Ba2SnBi2 (Cmc21)

The starting structure is a calculated one from the Alexandria database (agm003391149).

Method
HSE06: hybrid DFT (our DFT code), gave the structure
r2SCAN: meta-GGA DFT (our DFT code), relaxed for itself
PET-MAD-S 1.6: machine-learned potential, relaxed for itself
r2SCAN+rVV10: meta-GGA DFT (our DFT code), relaxed for itself

Computing times, on virtual CPUs of a shared AMD EPYC server
Method | k-points | One run
HSE06 (our DFT code) | 6×4×6 | 1.9 min on 8 CPUs
HSE06 (VASP) | 3×2×3 | not given
r2SCAN (our DFT code) | 6×4×6 | 3.1 min on 1 CPU
r2SCAN+rVV10 (our DFT code) | 6×4×6 | 49 s on 2 CPUs
HISS (our DFT code) | 3×2×3 | 57 s on 2 CPUs
PET-MAD-S 1.6 | n/a | under 1 s on 1 CPU
One run is the wall time to compute the 10-atom cell from scratch, at fixed geometry with those k-points, plus any analysis of its bands, orbitals and charges, which differs between methods. Semilocal runs correct the energies, forces and stresses of HSE06 (VASP) for a coarse k-mesh, and a single run's time leaves them out.

Spin-orbit coupling is left out of the properties listed below, though the crystal holds Bi.

Structure
The crystal is orthorhombic (Cmc21). Its primitive cell in extended XYZ format, in Å:
10
Lattice="4.7183 0 0 0 0 7.5514 2.3591 -11.3458 0" pbc="T T T"
Sn 2.359 -2.455 5.367
Sn 4.718 -8.891 1.591
Ba 2.359 -10.536 3.776
Ba 4.718 -0.81 0.001
Ba 2.359 -6.941 6.266
Ba 4.718 -4.405 2.49
Bi 2.359 -7.127 2.321
Bi 4.718 -4.219 6.096
Bi 2.359 -1.773 2.512
Bi 4.718 -9.573 6.287

Stability
At 0 K, PBEsol in our DFT code finds no imaginary vibration at the zone centre.

Properties
Band gap (eV): HSE06 gives 0.28, r2SCAN gives 0.17, r2SCAN+rVV10 gives 0.12
Formation energy (eV/atom): HSE06 gives −0.821, r2SCAN gives −0.870, PET-MAD-S 1.6 gives −0.873, r2SCAN+rVV10 gives −0.878
Volume per atom (Å³): HSE06 gives 40.42, r2SCAN gives 40.67, PET-MAD-S 1.6 gives 40.65, r2SCAN+rVV10 gives 39.64
Bulk modulus (GPa): PET-MAD-S 1.6 gives 26
Shear modulus (GPa): PET-MAD-S 1.6 gives 14
Debye temperature from elasticity (K): PET-MAD-S 1.6 gives 138
Highest TO phonon at Γ (cm⁻¹): PET-MAD-S 1.6 gives 134